Relaxed structures: BiTe

One point defect at a time was put into BiTe: Bi vacancy (site 1 of 3); O interstitial. The perfect cell has 36 atoms. Its lattice was held, and the atoms relaxed.

A neutral O interstitial in BiTe (P-3m1), 36-atom cell, relaxed in PBE+D3(BJ) (VASP):
37
Lattice="0 7.665 0 -6.6381 3.8325 0 0 0 23.7964" pbc="T T T"
Te -6.256 6.177 0.854
Te -2.177 6.338 1.178
Te -4.478 10.183 1.223
O -1.008 2.393 2.342
Bi -4.392 7.621 2.828
Bi -0.037 0.033 2.872
Bi -2.436 3.861 3.081
Te -0.069 5.17 4.867
Te -4.613 5.192 5.02
Te -2.354 8.951 5.019
Bi -0.153 2.607 6.948
Bi -2.315 6.412 6.919
Bi -4.539 10.243 6.92
Te -2.346 3.87 8.672
Te -4.523 7.698 8.661
Te -0.118 7.719 8.661
Bi -2.285 1.325 11.015
Bi -4.505 5.165 11.025
Bi -0.068 5.163 11.009
Bi -4.495 2.602 12.706
Bi -0.071 2.61 12.706
Bi -2.279 6.438 12.704
Te -4.442 7.712 15.05
Te -0.028 0.039 15.052
Te -2.218 3.865 15.058
Bi -2.221 1.305 16.793
Bi -4.412 5.132 16.754
Bi -6.633 8.982 16.791
Te -4.429 2.605 18.765
Te -6.618 6.418 18.759
Te -2.223 6.418 18.766
Bi -2.091 3.805 20.714
Bi -6.635 3.843 20.768
Bi -4.381 7.716 20.759
Te -4.357 5.119 22.4
Te -2.177 1.305 22.507
Te -6.617 8.966 22.482
